Relaxed structures: Zr3Ta3Al2C4

The amount of N in Zr3Ta3Al2C4 was varied, by putting it in place of one C atom (site 2 of 2) in cells of 36 and 12 atoms. In each cell the atoms and the lattice relaxed.

N substituting for C (site 2 of 2) in Zr3Ta3Al2C4 (P-3m1), 8.33% N, relaxed in r2SCAN (VASP):
{"group": "P31m", "cell": {"a": 5.554, "c": 19.404}, "sites": [["Al", "3c", 0, 0.3324, 0.7467], ["Al", "3c", 0, 0.3342, 0.253], ["C", "1a", 0, 0, 0.4248], ["C", "2b", "1/3", "2/3", 0.0664], ["C", "2b", "1/3", "2/3", 0.4248], ["C", "3c", 0, 0.6665, 0.5747], ["C", "3c", 0, 0.6666, 0.9349], ["N", "1a", 0, 0, 0.066], ["Ta", "1a", 0, 0, 0.6331], ["Ta", "2b", "1/3", "2/3", 0.6333], ["Ta", "3c", 0, 0.3378, 0.0001], ["Ta", "3c", 0, 0.6667, 0.3661], ["Zr", "1a", 0, 0, 0.8688], ["Zr", "2b", "1/3", "2/3", 0.8678], ["Zr", "3c", 0, 0.3334, 0.4997], ["Zr", "3c", 0, 0.6687, 0.1323]]}

N substituting for C (site 2 of 2) in Zr3Ta3Al2C4 (P-3m1), 8.33% N, relaxed in PBEsol (Quantum ESPRESSO):
{"group": "P31m", "cell": {"a": 5.519, "c": 19.27}, "sites": [["Al", "3c", 0, 0.3333, 0.747], ["Al", "3c", 0, 0.3344, 0.2527], ["C", "1a", 0, 0, 0.4252], ["C", "2b", "1/3", "2/3", 0.0665], ["C", "2b", "1/3", "2/3", 0.4252], ["C", "3c", 0, 0.6666, 0.5744], ["C", "3c", 0, 0.6667, 0.9346], ["N", "1a", 0, 0, 0.0661], ["Ta", "1a", 0, 0, 0.6328], ["Ta", "2b", "1/3", "2/3", 0.6329], ["Ta", "3c", 0, 0.3359, 0.0003], ["Ta", "3c", 0, 0.6667, 0.3665], ["Zr", "1a", 0, 0, 0.8691], ["Zr", "2b", "1/3", "2/3", 0.8686], ["Zr", "3c", 0, 0.3334, 0.4997], ["Zr", "3c", 0, 0.6688, 0.1316]]}

N substituting for C (site 2 of 2) in Zr3Ta3Al2C4 (P-3m1), 25% N, relaxed in r2SCAN (VASP):
12
Lattice="3.1835 0 0 -1.5917 2.757 0 0 0 19.5157" pbc="T T T"
N 1.592 0.919 1.257
Zr 0 1.838 2.643
Al 0 0 4.937
Ta 0 1.838 7.147
C 1.592 0.919 8.29
Zr 0 0 9.748
C 0 1.838 11.212
Ta 1.592 0.919 12.349
Al 0 0 14.568
Zr 1.592 0.919 16.929
C 0 1.838 18.281
Ta 0 0 19.489

N substituting for C (site 2 of 2) in Zr3Ta3Al2C4 (P-3m1), 25% N, relaxed in PBEsol (Quantum ESPRESSO):
12
Lattice="3.1671 0 0 -1.5836 2.7428 0 0 0 19.3438" pbc="T T T"
N 1.584 0.914 1.263
Zr 0 1.829 2.585
Al 0 0 4.879
Ta 0 1.829 7.083
C 1.584 0.914 8.219
Zr 0 0 9.659
C 0 1.829 11.105
Ta 1.584 0.914 12.236
Al 0 0 14.451
Zr 1.584 0.914 16.803
C 0 1.829 18.114
Ta 0 0 19.337
